Relaxed structures: In3As2Sb

Films of In3As2Sb with (11-20) faces were cut to different thicknesses. Each has the bulk's composition, and bare surfaces. Indices refer to the conventional cell of the ordered crystal (P3m1). On the cubic axes of the simpler crystal in which As and Sb aren't told apart, (11-20) is of the type {110}. The in-plane lattice was held at the bulk's, and all atoms relaxed.

The (11-20) surface of In3As2Sb (P3m1), 4.4 Å film, relaxed in PBEsol (VASP):
12
Lattice="10.8117 0 0 0 7.6373 0 0 0 15.2047" pbc="T T F"
Sb 0.129 4.015 6.025
As 3.777 1.43 6.306
As 7.316 6.589 6.289
In 6.167 1.074 7.329
In 2.635 3.602 7.256
In 9.708 6.203 7.3
In 9.708 2.384 7.904
In 6.167 4.892 7.876
In 2.635 7.42 7.949
As 7.316 2.77 8.916
As 3.777 5.249 8.898
Sb 0.129 0.197 9.18

The (11-20) surface of In3As2Sb (P3m1), 6.6 Å film, relaxed in PBEsol (VASP):
18
Lattice="10.8117 0 0 0 7.6373 0 0 0 17.4094" pbc="T T F"
Sb 10.787 3.731 6.086
As 3.666 1.269 6.317
As 7.104 6.348 6.315
In 9.661 6.176 6.849
In 2.662 3.619 6.941
In 6.194 1.084 6.974
Sb 0.149 0.201 8.705
In 3.001 0.233 8.705
As 7.319 2.757 8.705
In 10 2.865 8.705
As 3.759 5.275 8.705
In 6.444 5.314 8.705
In 6.194 1.084 10.436
In 2.662 3.619 10.469
In 9.661 6.176 10.56
As 3.666 1.269 11.093
As 7.104 6.348 11.094
Sb 10.787 3.731 11.323

The (11-20) surface of In3As2Sb (P3m1), 8.8 Å film, relaxed in PBEsol (VASP):
24
Lattice="10.8117 0 0 0 7.6373 0 0 0 19.6141" pbc="T T F"
Sb 0.021 3.773 5.97
As 3.65 1.266 6.337
As 7.112 6.368 6.309
In 9.64 6.108 6.955
In 6.132 1.031 7.135
In 2.616 3.57 7.09
In 9.899 2.719 8.43
In 2.9 0.11 8.598
In 6.403 5.217 8.586
Sb 0.079 0.121 8.81
As 7.267 2.693 8.802
As 3.745 5.213 8.8
As 3.745 1.394 10.814
Sb 0.079 3.939 10.804
As 7.267 6.511 10.812
In 6.403 1.398 11.028
In 2.9 3.929 11.016
In 9.899 6.537 11.184
In 6.132 4.85 12.479
In 2.616 7.388 12.524
In 9.64 2.289 12.659
As 7.112 2.549 13.305
As 3.65 5.084 13.277
Sb 0.021 7.591 13.644
